Crystal record: BaCo2Ga2 (I4/mmm)

This crystal was modelled from BaCo2Ge2 (I4/mmm) by replacing Ge by Ga.

How was it computed?
Structure relaxed by PBEsol in the program VASP. Relaxed separately: the machine-learned potential PET-OMat-S.

Computing times, on virtual CPUs of a shared AMD EPYC server
Method | k-points | One run
PBEsol (VASP) | 10×10×10 | not given
r2SCAN (GPAW) | 10×10×10 | 13 min on 2 CPUs
PET-OMat-S | n/a | under 1 s on 1 CPU
PBEsol+DMFT (w2dynamics) | 10×10×10 | not given
One run is the wall time to compute the 5-atom cell from scratch, at fixed geometry with those k-points, plus any analysis of its bands, orbitals and charges, which differs between methods. DMFT's k-points and times are for primitive cells, which can have fewer atoms, and one run covers its bands and all the iterations of its loop.

The properties listed below are for a state with no moment on Co. The density of states is a broadened average over interpolated bands, and can be 20% or more from the value at the Fermi level itself.

Where are the atoms?
The crystal is tetragonal (I4/mmm). Its primitive cell in POSCAR format:
BaCo2Ga2
1.0
-4.1916 0 0
0 4.1916 0
2.0958 -2.0958 -5.4328
Co Ga Ba
2 2 1
Direct
0.75 0.25 0.5
0.25 0.75 0.5
0.6564 0.6564 0.3128
0.3436 0.3436 0.6872
0 0 0

What does the calculation predict?
Property | Method and value
Formation energy (eV/atom) | PBEsol gives −0.164, PET-OMat-S gives −0.154
Volume per atom (Å³) | PBEsol gives 19.09, PET-OMat-S gives 20.60
Bulk modulus (GPa) | PET-OMat-S gives 45
Density of states at E_F (states/eV per atom) | PBEsol gives 0.52

It has no band gap in PBEsol, and the states at the Fermi level are mainly Co d. Dynamical mean-field theory (PBEsol+DMFT in w2dynamics; U = 7.3 eV and J = 0.88 eV on Co d) describes the paramagnet at 600 K. Such results depend on U and J. The paramagnet is a Fermi liquid. It has a mass enhancement of 1.4 and no large unscreened d moment.

What is known of its stability?
At 0 K, PET-OMat-S finds no imaginary vibration in a supercell of 40 atoms.